Relaxed structures: Hf3VFe8

One point defect at a time was put into Hf3VFe8: Hf vacancy (next to 12 Fe, 1 Hf and 3 V); V-on-Hf antisite (next to 12 Fe, 1 Hf and 3 V); V-on-Hf antisite (next to 12 Fe and 4 Hf). The perfect cell has 36 atoms. Its lattice was held, and the atoms relaxed.

A neutral Hf vacancy (next to 12 Fe, 1 Hf and 3 V) in Hf3VFe8 (R3m), 36-atom cell, spin-polarized, relaxed in r2SCAN (doubtful):
35
Lattice="-7.3895 -4.2664 0 7.3895 -4.2664 0 2.4632 1.4221 8.0343" pbc="T T T"
Fe -4.945 -2.855 0.434
Fe 4.946 -2.858 0.422
Fe -0.002 -2.82 0.422
V -2.314 -1.336 0.849
V 0.006 -5.871 0.852
V 2.308 -1.326 0.852
Fe -2.469 -5.695 2.419
Fe 2.47 -5.697 2.437
Fe -6.156 -3.554 2.419
Fe -1.222 -3.559 2.42
Fe 1.223 -3.557 2.419
Fe 6.161 -3.558 2.399
Fe -3.699 -3.545 2.437
Fe 3.696 -3.545 2.42
Fe -0.001 -1.418 2.399
Hf 0.016 -5.702 3.886
Hf -2.477 -1.43 3.886
Hf 2.46 -1.401 3.886
Fe -0.002 -0.001 4.433
Fe -2.463 -4.266 4.455
Fe 2.463 -4.266 4.455
Hf 0 -2.849 4.955
Hf 4.923 -2.842 4.955
Hf -4.924 -2.843 5.139
Fe -1.214 -4.988 6.468
Fe 1.229 -4.963 6.477
Fe 3.699 -4.961 6.48
Fe 7.374 -2.851 6.471
Fe -2.447 -2.849 6.48
Fe 2.463 -2.824 6.468
Fe -1.249 -0.721 6.466
Fe 1.218 -0.721 6.471
Fe 3.706 -0.72 6.477
Hf 0.002 -2.846 8.024
Hf 4.925 -2.841 8.024

A neutral Hf vacancy (next to 12 Fe, 1 Hf and 3 V) in Hf3VFe8 (R3m), 36-atom cell, spin-polarized, relaxed in PBEsol (doubtful):
35
Lattice="-7.2057 -4.1602 0 7.2057 -4.1602 0 2.4019 1.3867 7.8529" pbc="T T T"
Hf -2.401 -4.161 0.02
Hf 2.401 -4.159 0.02
Fe -4.817 -2.781 0.426
Fe 4.827 -2.792 0.416
Fe -0.005 -2.744 0.416
V 0.004 -5.818 0.801
V -2.175 -1.255 0.802
V 2.169 -1.248 0.801
Fe -6.01 -3.47 2.338
Fe 6.013 -3.477 2.318
Fe -0.005 -1.374 2.318
Fe -2.405 -5.554 2.359
Fe 2.409 -5.558 2.379
Fe -3.609 -3.455 2.379
Fe -1.189 -3.476 2.36
Fe 1.193 -3.466 2.359
Fe 3.601 -3.451 2.36
Hf 0.03 -5.573 3.759
Hf -2.425 -1.4 3.759
Hf 2.394 -1.347 3.759
Fe -0.008 -0.005 4.334
Fe -2.396 -4.163 4.363
Fe 2.403 -4.154 4.363
Hf 0 -2.78 4.843
Hf 4.799 -2.77 4.843
Hf -4.799 -2.771 5.081
Fe -1.185 -4.863 6.338
Fe 2.402 -2.755 6.338
Fe 7.189 -2.788 6.345
Fe -1.215 -0.701 6.332
Fe 1.18 -0.701 6.345
Fe 1.202 -4.834 6.352
Fe 3.603 -4.834 6.356
Fe -2.385 -2.783 6.356
Fe 3.62 -0.702 6.352

A neutral V-on-Hf antisite (next to 12 Fe, 1 Hf and 3 V) in Hf3VFe8 (R3m), 36-atom cell, spin-polarized, relaxed in r2SCAN (doubtful):
36
Lattice="-7.3895 -4.2664 0 7.3895 -4.2664 0 2.4632 1.4221 8.0343" pbc="T T T"
Fe -4.938 -2.851 0.433
Fe 4.938 -2.852 0.429
Fe -0.001 -2.83 0.429
V 0.003 -5.833 0.867
V -2.344 -1.353 0.865
V 2.339 -1.347 0.867
Fe -2.466 -5.694 2.42
Fe 2.467 -5.694 2.427
Fe -6.161 -3.557 2.413
Fe -1.225 -3.557 2.42
Fe 1.225 -3.555 2.42
Fe 6.163 -3.559 2.405
Fe -3.698 -3.549 2.427
Fe 3.697 -3.549 2.42
Fe -0.001 -1.416 2.405
Hf 0.01 -5.701 3.888
Hf -2.468 -1.425 3.888
Hf 2.457 -1.407 3.888
Fe 0 0 4.442
Fe -2.463 -4.266 4.451
Fe 2.463 -4.267 4.451
Hf 0 -2.847 4.965
Hf 4.924 -2.843 4.965
Hf -4.923 -2.842 5.057
Fe -1.226 -4.98 6.478
Fe 1.233 -4.981 6.482
Fe 3.694 -4.98 6.482
Fe -2.466 -2.844 6.482
Fe 2.463 -2.838 6.478
Fe 7.393 -2.844 6.478
Fe -1.236 -0.714 6.476
Fe 1.233 -0.708 6.478
Fe 3.692 -0.708 6.482
V -4.929 -2.845 7.988
Hf 0.001 -2.844 8.022
Hf 4.927 -2.844 8.022

A neutral V-on-Hf antisite (next to 12 Fe, 1 Hf and 3 V) in Hf3VFe8 (R3m), 36-atom cell, spin-polarized, relaxed in PBEsol (doubtful):
36
Lattice="-7.2057 -4.1602 0 7.2057 -4.1602 0 2.4019 1.3867 7.8529" pbc="T T T"
Hf -2.402 -4.161 0.013
Hf 2.401 -4.16 0.013
V 0 0 0.015
Fe -4.841 -2.795 0.428
Fe 4.842 -2.799 0.426
Fe -0.003 -2.728 0.426
V 0.001 -5.684 0.836
V -2.284 -1.319 0.832
V 2.284 -1.317 0.836
Fe -6.015 -3.473 2.328
Fe 6.017 -3.475 2.323
Fe -0.001 -1.373 2.323
Fe -2.405 -5.554 2.359
Fe 2.406 -5.556 2.365
Fe -3.608 -3.459 2.365
Fe -1.193 -3.468 2.359
Fe 1.193 -3.466 2.359
Fe 3.606 -3.459 2.359
Hf 0.009 -5.556 3.76
Hf -2.408 -1.39 3.758
Hf 2.399 -1.374 3.76
Fe -0.001 -0.001 4.335
Fe -2.4 -4.161 4.359
Fe 2.402 -4.158 4.359
Hf -4.803 -2.773 4.929
Hf 0 -2.772 4.855
Hf 4.805 -2.774 4.855
Fe -1.184 -4.864 6.344
Fe 2.401 -2.753 6.344
Fe -1.217 -0.703 6.343
Fe 1.219 -4.859 6.355
Fe 3.586 -4.858 6.356
Fe -2.414 -2.786 6.356
Fe 7.219 -2.788 6.351
Fe 1.195 -0.675 6.351
Fe 3.607 -0.675 6.355

A neutral V-on-Hf antisite (next to 12 Fe and 4 Hf) in Hf3VFe8 (R3m), 36-atom cell, spin-polarized, relaxed in r2SCAN (doubtful):
36
Lattice="-7.3895 -4.2664 0 7.3895 -4.2664 0 2.4632 1.4221 8.0343" pbc="T T T"
Fe -4.919 -2.849 0.434
Fe -0.007 -2.849 0.439
Fe 4.926 -2.835 0.434
V -0.004 -5.696 0.918
V 4.918 -5.688 0.918
V 2.473 -1.416 0.917
Fe 1.233 -7.818 2.424
Fe -2.465 -5.689 2.421
Fe 2.465 -5.69 2.423
Fe -3.696 -3.557 2.421
Fe -1.224 -3.551 2.419
Fe 3.698 -3.556 2.424
Fe 6.157 -3.553 2.423
Fe 1.221 -3.549 2.424
Fe 0 -1.434 2.424
Hf 0 -5.638 3.909
Hf -2.42 -1.447 3.909
Hf 2.421 -1.446 3.909
Fe -2.461 -4.265 4.439
Fe 2.461 -4.265 4.441
Fe 0 -0.002 4.441
Hf 2.463 -7.11 4.954
V 0 -2.844 4.988
Hf 4.927 -2.845 4.954
Fe -1.229 -4.966 6.466
Fe 1.229 -4.966 6.467
Fe 3.699 -4.98 6.468
Fe -2.452 -2.847 6.466
Fe 2.452 -2.846 6.464
Fe 7.39 -2.84 6.468
Fe -1.223 -0.719 6.467
Fe 1.224 -0.719 6.464
Fe 3.69 -0.714 6.464
Hf -4.927 -2.849 8.006
Hf 0.003 -2.842 7.976
Hf 4.922 -2.842 8.006

A neutral V-on-Hf antisite (next to 12 Fe and 4 Hf) in Hf3VFe8 (R3m), 36-atom cell, spin-polarized, relaxed in PBEsol (doubtful):
36
Lattice="-7.2057 -4.1602 0 7.2057 -4.1602 0 2.4019 1.3867 7.8529" pbc="T T T"
Fe -4.803 -2.775 0.422
Fe 0 -2.773 0.43
Fe 4.803 -2.772 0.422
V -0.013 -5.54 0.897
V -2.403 -1.402 0.897
V 2.419 -1.377 0.894
Fe 1.195 -7.616 2.364
Fe -2.414 -5.546 2.353
Fe 2.414 -5.548 2.363
Fe -3.608 -3.478 2.353
Fe -1.197 -3.465 2.355
Fe 1.192 -3.464 2.368
Fe 3.61 -3.478 2.364
Fe 6.01 -3.455 2.363
Fe -0.002 -1.396 2.368
Hf -0.002 -5.469 3.804
Hf -2.335 -1.428 3.804
Hf 2.338 -1.424 3.801
Fe -2.395 -4.156 4.344
Fe 2.395 -4.157 4.348
Fe 0 -0.007 4.348
Hf 2.401 -6.933 4.84
Hf 4.804 -2.775 4.84
V 0.003 -2.772 4.879
Fe -1.193 -4.836 6.323
Fe 1.193 -4.835 6.325
Fe 3.595 -4.848 6.335
Fe -2.383 -2.775 6.323
Fe 2.382 -2.775 6.323
Fe 7.206 -2.783 6.335
Fe -1.189 -0.71 6.325
Fe 1.19 -0.71 6.323
Fe 3.611 -0.689 6.331
Hf 0.004 -2.771 7.791
Hf 4.8 -2.771 7.847
Hf 2.402 1.383 7.847
